Relaxed structures: K2SrThSe4

In K2SrThSe4, one Th atom in 4 was replaced by La or Ce. All runs used one cell of 32 atoms, in which the atoms and the lattice relaxed.

La substituting for Th in K2SrThSe4 (P2/m), 1 in 4, relaxed in r2SCAN:
{"group": "C2/m", "cell": {"a": 15.39, "b": 17.67, "c": 9.211, "beta": 124.04}, "sites": [["K", "2a", 0, 0, 0], ["K", "2b", 0, 0.5, 0], ["K", "4g", 0, 0.2516, 0], ["K", "8j", 0.2494, 0.1248, 0.9988], ["La", "2c", 0, 0, 0.5], ["Se", "4i", 0.2281, 0.5, 0.7144], ["Se", "4i", 0.2358, 0, 0.7196], ["Se", "8j", 0.0052, 0.3755, 0.2901], ["Se", "8j", 0.0059, 0.1294, 0.2846], ["Se", "8j", 0.2283, 0.25, 0.7143], ["Sr", "8j", 0.2495, 0.1249, 0.4996], ["Th", "2d", 0, 0.5, 0.5], ["Th", "4h", 0, 0.2487, 0.5]]}

La substituting for Th in K2SrThSe4 (P2/m), 1 in 4, relaxed in PBEsol:
{"group": "C2/m", "cell": {"a": 15.201, "b": 17.458, "c": 9.111, "beta": 123.97}, "sites": [["K", "2a", 0, 0, 0], ["K", "2b", 0, 0.5, 0], ["K", "4g", 0, 0.2514, 0], ["K", "8j", 0.2493, 0.1248, 0.9987], ["La", "2c", 0, 0, 0.5], ["Se", "4i", 0.2284, 0.5, 0.7147], ["Se", "4i", 0.2357, 0, 0.7195], ["Se", "8j", 0.0052, 0.3754, 0.2902], ["Se", "8j", 0.006, 0.1291, 0.2851], ["Se", "8j", 0.2287, 0.2501, 0.7146], ["Sr", "8j", 0.2495, 0.1249, 0.4997], ["Th", "2d", 0, 0.5, 0.5], ["Th", "4h", 0, 0.2487, 0.5]]}

La substituting for Th in K2SrThSe4 (P2/m), 1 in 4, relaxed in HSE06:
{"group": "C2/m", "cell": {"a": 15.397, "b": 17.632, "c": 9.247, "beta": 123.99}, "sites": [["K", "2a", 0, 0, 0], ["K", "2b", 0, 0.5, 0], ["K", "4g", 0, 0.2514, 0], ["K", "8j", 0.2494, 0.1247, 0.9987], ["La", "2c", 0, 0, 0.5], ["Se", "4i", 0.227, 0.5, 0.7126], ["Se", "4i", 0.235, 0, 0.7179], ["Se", "8j", 0.0054, 0.3755, 0.2918], ["Se", "8j", 0.0062, 0.1295, 0.2861], ["Se", "8j", 0.2272, 0.25, 0.7124], ["Sr", "8j", 0.2497, 0.1248, 0.4997], ["Th", "2d", 0, 0.5, 0.5], ["Th", "4h", 0, 0.2486, 0.5]]}

Ce substituting for Th in K2SrThSe4 (P2/m), 1 in 4, relaxed in r2SCAN:
{"group": "C2/m", "cell": {"a": 15.305, "b": 17.659, "c": 9.174, "beta": 124.04}, "sites": [["Ce", "2c", 0, 0, 0.5], ["K", "2a", 0, 0, 0], ["K", "2b", 0, 0.5, 0], ["K", "4g", 0, 0.2493, 0], ["K", "8j", 0.2496, 0.125, 0.9997], ["Se", "4i", 0.2231, 0, 0.7097], ["Se", "4i", 0.2279, 0.5, 0.7141], ["Se", "8j", 0.0048, 0.124, 0.2904], ["Se", "8j", 0.0052, 0.375, 0.2877], ["Se", "8j", 0.2282, 0.25, 0.7145], ["Sr", "8j", 0.2493, 0.125, 0.4992], ["Th", "2d", 0, 0.5, 0.5], ["Th", "4h", 0, 0.2492, 0.5]]}

Ce substituting for Th in K2SrThSe4 (P2/m), 1 in 4, relaxed in PBEsol:
{"group": "C2/m", "cell": {"a": 15.122, "b": 17.46, "c": 9.071, "beta": 123.95}, "sites": [["Ce", "2c", 0, 0, 0.5], ["K", "2a", 0, 0, 0], ["K", "2b", 0, 0.5, 0], ["K", "4g", 0, 0.2492, 0], ["K", "8j", 0.2497, 0.1249, 0.9996], ["Se", "4i", 0.2237, 0, 0.7102], ["Se", "4i", 0.2283, 0.5, 0.7145], ["Se", "8j", 0.0049, 0.1239, 0.291], ["Se", "8j", 0.0053, 0.375, 0.2882], ["Se", "8j", 0.2286, 0.2501, 0.7148], ["Sr", "8j", 0.2494, 0.125, 0.4993], ["Th", "2d", 0, 0.5, 0.5], ["Th", "4h", 0, 0.2493, 0.5]]}

Ce substituting for Th in K2SrThSe4 (P2/m), 1 in 4, relaxed in HSE06:
{"group": "C2/m", "cell": {"a": 15.292, "b": 17.611, "c": 9.203, "beta": 123.92}, "sites": [["Ce", "2c", 0, 0, 0.5], ["K", "2a", 0, 0, 0], ["K", "2b", 0, 0.5, 0], ["K", "4g", 0, 0.2491, 0], ["K", "8j", 0.2496, 0.125, 0.9997], ["Se", "4i", 0.2203, 0, 0.7065], ["Se", "4i", 0.2271, 0.5, 0.7127], ["Se", "8j", 0.0049, 0.1236, 0.2924], ["Se", "8j", 0.0056, 0.375, 0.2893], ["Se", "8j", 0.2274, 0.25, 0.7131], ["Sr", "8j", 0.2491, 0.1251, 0.4989], ["Th", "2d", 0, 0.5, 0.5], ["Th", "4h", 0, 0.249, 0.5]]}
